Relaxed structures: Ni

The crystal structure of Ni at 4.5 GPa was changed from hcp to Fd-3m, fcc or bcc. The composition was held, and the atoms and the lattice relaxed at 4.5 GPa within each structure's symmetry.

Ni (P63/mmc), at 4.5 GPa, spin-polarized, relaxed in PBEsol (VASP):
{"group": "P6_3/mmc", "cell": {"a": 2.431, "c": 3.988}, "sites": [["Ni", "2c", "1/3", "2/3", 0.25]]}

Ni (P63/mmc), at 4.5 GPa, spin-polarized, relaxed in WC (GPAW):
{"group": "P6_3/mmc", "cell": {"a": 2.438, "c": 4.003}, "sites": [["Ni", "2c", "1/3", "2/3", 0.25]]}

Ni (P63/mmc), at 4.5 GPa, spin-polarized, relaxed in LDA (SIESTA):
{"group": "P6_3/mmc", "cell": {"a": 2.406, "c": 3.938}, "sites": [["Ni", "2c", "1/3", "2/3", 0.25]]}

Ni (Fd-3m), at 4.5 GPa, spin-polarized, relaxed in PBEsol (VASP):
{"group": "Fd-3m", "origin": 2, "cell": {"a": 6.35}, "sites": [["Ni", "8a", 0.125, 0.125, 0.125], ["Ni", "16d", 0, 0, 0.5]]}

Ni (Fd-3m), at 4.5 GPa, spin-polarized, relaxed in WC (GPAW):
{"group": "Fd-3m", "origin": 2, "cell": {"a": 6.37}, "sites": [["Ni", "8a", 0.125, 0.125, 0.125], ["Ni", "16d", 0, 0, 0.5]]}

Ni (Fd-3m), at 4.5 GPa, spin-polarized, relaxed in LDA (SIESTA):
{"group": "Fd-3m", "origin": 2, "cell": {"a": 6.285}, "sites": [["Ni", "8a", 0.125, 0.125, 0.125], ["Ni", "16d", 0, 0, 0.5]]}

Ni (Fm-3m), at 4.5 GPa, spin-polarized, relaxed in PBEsol (VASP):
{"group": "Fm-3m", "cell": {"a": 3.44}, "sites": [["Ni", "4a", 0, 0, 0]]}

Ni (Fm-3m), at 4.5 GPa, spin-polarized, relaxed in WC (GPAW):
{"group": "Fm-3m", "cell": {"a": 3.451}, "sites": [["Ni", "4a", 0, 0, 0]]}

Ni (Fm-3m), at 4.5 GPa, spin-polarized, relaxed in LDA (SIESTA):
{"group": "Fm-3m", "cell": {"a": 3.402}, "sites": [["Ni", "4a", 0, 0, 0]]}

Ni (Im-3m), at 4.5 GPa, spin-polarized, relaxed in PBEsol (VASP):
{"group": "Im-3m", "cell": {"a": 2.736}, "sites": [["Ni", "2a", 0, 0, 0]]}

Ni (Im-3m), at 4.5 GPa, spin-polarized, relaxed in WC (GPAW):
{"group": "Im-3m", "cell": {"a": 2.745}, "sites": [["Ni", "2a", 0, 0, 0]]}

Ni (Im-3m), at 4.5 GPa, spin-polarized, relaxed in r2SCAN (GPAW):
{"group": "Im-3m", "cell": {"a": 2.751}, "sites": [["Ni", "2a", 0, 0, 0]]}

Ni (Im-3m), at 4.5 GPa, spin-polarized, relaxed in LDA (SIESTA):
{"group": "Im-3m", "cell": {"a": 2.714}, "sites": [["Ni", "2a", 0, 0, 0]]}
